Relaxed structures: MgTi2O4

A uniaxial stress strained MgTi2O4 along [001]. Positive strain is tensile. The atoms and the rest of the lattice relaxed, so that the only stress is the imposed one.

MgTi2O4 (Fd-3m), relaxed in r2SCAN-L (VASP):
{"group": "Fd-3m", "origin": 2, "cell": {"a": 8.461}, "sites": [["Mg", "8a", 0.125, 0.125, 0.125], ["O", "32e", 0.0079, 0.0079, 0.7421], ["Ti", "16d", 0, 0, 0.5]]}

MgTi2O4 (Fd-3m), relaxed in HSEsol (our DFT code):
{"group": "Fd-3m", "origin": 2, "cell": {"a": 8.38}, "sites": [["Mg", "8a", 0.125, 0.125, 0.125], ["O", "32e", 0.0094, 0.0094, 0.7406], ["Ti", "16d", 0, 0, 0.5]]}

MgTi2O4 (Fd-3m), relaxed in vdW-DF-C09 (SIESTA):
{"group": "Fd-3m", "origin": 2, "cell": {"a": 8.464}, "sites": [["Mg", "8a", 0.125, 0.125, 0.125], ["O", "32e", 0.0088, 0.0088, 0.7412], ["Ti", "16d", 0, 0, 0.5]]}

MgTi2O4 (Fd-3m), -1% uniaxial strain along [001], relaxed in r2SCAN (our DFT code):
{"group": "I4_1/amd", "origin": 2, "cell": {"a": 6.001, "c": 8.37}, "sites": [["Mg", "4a", 0, 0.25, 0.875], ["O", "16h", 0, 0.0183, 0.2565], ["Ti", "8d", 0, 0, 0.5]]}

MgTi2O4 (Fd-3m), -1% uniaxial strain along [001], relaxed in PBEsol (our DFT code):
{"group": "I4_1/amd", "origin": 2, "cell": {"a": 5.982, "c": 8.343}, "sites": [["Mg", "4a", 0, 0.25, 0.875], ["O", "16h", 0, 0.0186, 0.2566], ["Ti", "8d", 0, 0, 0.5]]}

MgTi2O4 (Fd-3m), -1% uniaxial strain along [001], relaxed in r2SCAN-L (VASP):
{"group": "I4_1/amd", "origin": 2, "cell": {"a": 6.005, "c": 8.376}, "sites": [["Mg", "4a", 0, 0.25, 0.875], ["O", "16h", 0, 0.0174, 0.2561], ["Ti", "8d", 0, 0, 0.5]]}

MgTi2O4 (Fd-3m), -1% uniaxial strain along [001], relaxed in HSE06 (our DFT code):
{"group": "I4_1/amd", "origin": 2, "cell": {"a": 5.991, "c": 8.356}, "sites": [["Mg", "4b", 0, 0.25, 0.375], ["O", "16h", 0, 0.0205, 0.7577], ["Ti", "8c", 0, 0, 0]]}

MgTi2O4 (Fd-3m), +1% uniaxial strain along [001], relaxed in r2SCAN (our DFT code):
{"group": "I4_1/amd", "origin": 2, "cell": {"a": 5.956, "c": 8.539}, "sites": [["Mg", "4b", 0, 0.25, 0.375], ["O", "16h", 0, 0.0151, 0.76], ["Ti", "8c", 0, 0, 0]]}

MgTi2O4 (Fd-3m), +1% uniaxial strain along [001], relaxed in PBEsol (our DFT code):
{"group": "I4_1/amd", "origin": 2, "cell": {"a": 5.936, "c": 8.511}, "sites": [["Mg", "4b", 0, 0.25, 0.375], ["O", "16h", 0, 0.0153, 0.7602], ["Ti", "8c", 0, 0, 0]]}

MgTi2O4 (Fd-3m), +1% uniaxial strain along [001], relaxed in r2SCAN-L (VASP):
{"group": "I4_1/amd", "origin": 2, "cell": {"a": 5.961, "c": 8.545}, "sites": [["Mg", "4b", 0, 0.25, 0.375], ["O", "16h", 0, 0.0142, 0.7595], ["Ti", "8c", 0, 0, 0]]}

MgTi2O4 (Fd-3m), +1% uniaxial strain along [001], relaxed in HSE06 (our DFT code):
{"group": "I4_1/amd", "origin": 2, "cell": {"a": 5.946, "c": 8.524}, "sites": [["Mg", "4b", 0, 0.25, 0.375], ["O", "16h", 0, 0.0175, 0.7611], ["Ti", "8c", 0, 0, 0]]}

MgTi2O4 (Fd-3m), +2% uniaxial strain along [001], relaxed in r2SCAN (our DFT code):
{"group": "I4_1/amd", "origin": 2, "cell": {"a": 5.934, "c": 8.623}, "sites": [["Mg", "4b", 0, 0.25, 0.375], ["O", "16h", 0, 0.0135, 0.7616], ["Ti", "8c", 0, 0, 0]]}

MgTi2O4 (Fd-3m), +2% uniaxial strain along [001], relaxed in PBEsol (our DFT code):
{"group": "I4_1/amd", "origin": 2, "cell": {"a": 5.913, "c": 8.596}, "sites": [["Mg", "4b", 0, 0.25, 0.375], ["O", "16h", 0, 0.0137, 0.7619], ["Ti", "8c", 0, 0, 0]]}

MgTi2O4 (Fd-3m), +2% uniaxial strain along [001], relaxed in r2SCAN-L (VASP):
{"group": "I4_1/amd", "origin": 2, "cell": {"a": 5.939, "c": 8.63}, "sites": [["Mg", "4b", 0, 0.25, 0.375], ["O", "16h", 0, 0.0127, 0.7611], ["Ti", "8c", 0, 0, 0]]}

MgTi2O4 (Fd-3m), +2% uniaxial strain along [001], relaxed in HSE06 (our DFT code):
{"group": "I4_1/amd", "origin": 2, "cell": {"a": 5.924, "c": 8.609}, "sites": [["Mg", "4b", 0, 0.25, 0.375], ["O", "16h", 0, 0.0161, 0.7627], ["Ti", "8c", 0, 0, 0]]}

MgTi2O4 (Fd-3m), +2% uniaxial strain along [001], relaxed in HSEsol (our DFT code):
{"group": "I4_1/amd", "origin": 2, "cell": {"a": 5.881, "c": 8.547}, "sites": [["Mg", "4b", 0, 0.25, 0.375], ["O", "16h", 0, 0.0158, 0.7628], ["Ti", "8c", 0, 0, 0]]}

MgTi2O4 (Fd-3m), +2% uniaxial strain along [001], relaxed in vdW-DF-C09 (SIESTA):
{"group": "I4_1/amd", "origin": 2, "cell": {"a": 5.938, "c": 8.634}, "sites": [["Mg", "4b", 0, 0.25, 0.375], ["O", "16h", 0, 0.0141, 0.7624], ["Ti", "8c", 0, 0, 0]]}

MgTi2O4 (Fd-3m), +2% uniaxial strain along [001], other dimensions held, relaxed in r2SCAN (our DFT code):
{"group": "I4_1/amd", "origin": 2, "cell": {"a": 5.978, "c": 8.623}, "sites": [["Mg", "4b", 0, 0.25, 0.375], ["O", "16h", 0, 0.0151, 0.761], ["Ti", "8c", 0, 0, 0]]}

MgTi2O4 (Fd-3m), +2% uniaxial strain along [001], other dimensions held, relaxed in PBEsol (our DFT code):
{"group": "I4_1/amd", "origin": 2, "cell": {"a": 5.959, "c": 8.596}, "sites": [["Mg", "4b", 0, 0.25, 0.375], ["O", "16h", 0, 0.0153, 0.7612], ["Ti", "8c", 0, 0, 0]]}

MgTi2O4 (Fd-3m), +2% uniaxial strain along [001], other dimensions held, relaxed in r2SCAN-L (VASP):
{"group": "I4_1/amd", "origin": 2, "cell": {"a": 5.983, "c": 8.63}, "sites": [["Mg", "4b", 0, 0.25, 0.375], ["O", "16h", 0, 0.0142, 0.7605], ["Ti", "8c", 0, 0, 0]]}

MgTi2O4 (Fd-3m), +2% uniaxial strain along [001], other dimensions held, relaxed in HSE06 (our DFT code):
{"group": "I4_1/amd", "origin": 2, "cell": {"a": 5.968, "c": 8.609}, "sites": [["Mg", "4b", 0, 0.25, 0.375], ["O", "16h", 0, 0.0177, 0.7621], ["Ti", "8c", 0, 0, 0]]}
